Orthorhombic LaYGaAl from first principles

The starting structure is a calculated one from the Alexandria database (agm005206755).

We optimised the atoms and lattice with plane-wave r2SCAN in our DFT code, keeping the symmetry. For comparison we relaxed it with the hybrid HSE06 (our DFT code).

Computing times, on virtual CPUs of a shared AMD EPYC server
Method | k-points | One run
r2SCAN (our DFT code) | 9×9×9 | 56 s on 1 CPU
SCAN (VASP) | 9×9×9 | not given
HSE06 (our DFT code) | 7×7×7 | 68 s on 4 CPUs
One run is the wall time to compute the 4-atom cell from scratch, at fixed geometry with those k-points, plus any analysis of its bands, orbitals and charges, which differs between methods.

The plasma energy is the unscreened one, from the bands' slopes on the Fermi surface, which was sampled on a fine grid of its own, and not on the k-mesh. It is not the plasmon's energy, which is shifted by transitions between bands. Among metals that have been measured, Drude fits to optical data mostly come within 10% of such values for simple and noble metals. They are up to about 40% lower for transition metals and their compounds, and lower still for strongly correlated ones. The mean over directions is a root mean square. The resistivity is only the part that phonons cause in a perfect, ordered crystal, by the Boltzmann equation with harmonic phonons and no thermal expansion. In tests, half of 74 compounds measured 1.1 to 2 times r2SCAN's value, or 1.2 to 2.1 times PBEsol's, in part from their defects. A quarter measured more, carbides often several times as much, and a few about a third less than was computed. The mean over directions is the inverse of the mean conductivity, and is near a polycrystal's value. HSE06 tends to make a metal's bands too wide and its moments too large, so a GGA is often nearer to measurement.

data_LaYGaAl
_symmetry_space_group_name_H-M 'Amm2'
_symmetry_Int_Tables_number 38
_cell_length_a 4.199
_cell_length_b 4.517
_cell_length_c 11.373
_cell_angle_alpha 90
_cell_angle_beta 90
_cell_angle_gamma 90
loop_
_atom_site_label
_atom_site_fract_x
_atom_site_fract_y
_atom_site_fract_z
Al1 0 0 0.2863
Ga1 0.5 0 0.4236
Y1 0.5 0 0.7232
La1 0 0 0.9983

Formation energy (eV/atom): r2SCAN gives −0.585, HSE06 gives −0.609
Volume per atom (Å³): r2SCAN gives 26.96, HSE06 gives 27.08
Resistivity from phonons at 300 K (mean over directions), in μΩ cm: r2SCAN gives 92.5
Drude plasma energy (mean over directions), in eV: r2SCAN gives 2.24

It has no band gap in r2SCAN, and the states at the Fermi level are mainly Y d and La d. It has none in HSE06 either. LDA in the program VASP disagrees on the volume per atom, giving 24.99 Å³. Local-orbital LDA in the program CP2K disagrees on the volume per atom, giving 25.03 Å³. GAM in the program VASP has no result, as it relaxes the parent to another structure.

At 0 K, r2SCAN finds no imaginary vibration in a supercell of 108 atoms.